Relaxed structures: MgSn7O8

In MgSn7O8, every Mg atom was replaced by Cu or Zn. Each began in the structure of MgSn7O8, and the atoms and the lattice relaxed within its symmetry.

MgSn7O8 (I4mm), relaxed in LDA (SIESTA):
{"group": "I4mm", "cell": {"a": 3.822, "c": 37.131}, "sites": [["Mg", "2a", 0, 0, 0.702], ["O", "4b", 0, 0.5, 0.0629], ["O", "4b", 0, 0.5, 0.1882], ["O", "4b", 0, 0.5, 0.3133], ["O", "4b", 0, 0.5, 0.4379], ["Sn", "2a", 0, 0, 0.0326], ["Sn", "2a", 0, 0, 0.1586], ["Sn", "2a", 0, 0, 0.3458], ["Sn", "2a", 0, 0, 0.47], ["Sn", "2a", 0, 0, 0.595], ["Sn", "2a", 0, 0, 0.7835], ["Sn", "2a", 0, 0, 0.9077]]}

CuSn7O8 (I4mm), relaxed in LDA (SIESTA):
{"group": "I4mm", "cell": {"a": 3.799, "c": 36.604}, "sites": [["Cu", "2a", 0, 0, 0.4556], ["O", "4b", 0, 0.5, 0.0593], ["O", "4b", 0, 0.5, 0.1872], ["O", "4b", 0, 0.5, 0.3149], ["O", "4b", 0, 0.5, 0.4422], ["Sn", "2a", 0, 0, 0.0914], ["Sn", "2a", 0, 0, 0.2194], ["Sn", "2a", 0, 0, 0.3475], ["Sn", "2a", 0, 0, 0.5277], ["Sn", "2a", 0, 0, 0.6557], ["Sn", "2a", 0, 0, 0.7837], ["Sn", "2a", 0, 0, 0.9117]]}

ZnSn7O8 (I4mm), relaxed in LDA (SIESTA):
{"group": "I4mm", "cell": {"a": 3.811, "c": 36.681}, "sites": [["O", "4b", 0, 0.5, 0.0635], ["O", "4b", 0, 0.5, 0.1905], ["O", "4b", 0, 0.5, 0.3106], ["O", "4b", 0, 0.5, 0.4368], ["Sn", "2a", 0, 0, 0.0329], ["Sn", "2a", 0, 0, 0.1605], ["Sn", "2a", 0, 0, 0.3438], ["Sn", "2a", 0, 0, 0.4695], ["Sn", "2a", 0, 0, 0.5963], ["Sn", "2a", 0, 0, 0.7807], ["Sn", "2a", 0, 0, 0.9062], ["Zn", "2a", 0, 0, 0.7074]]}
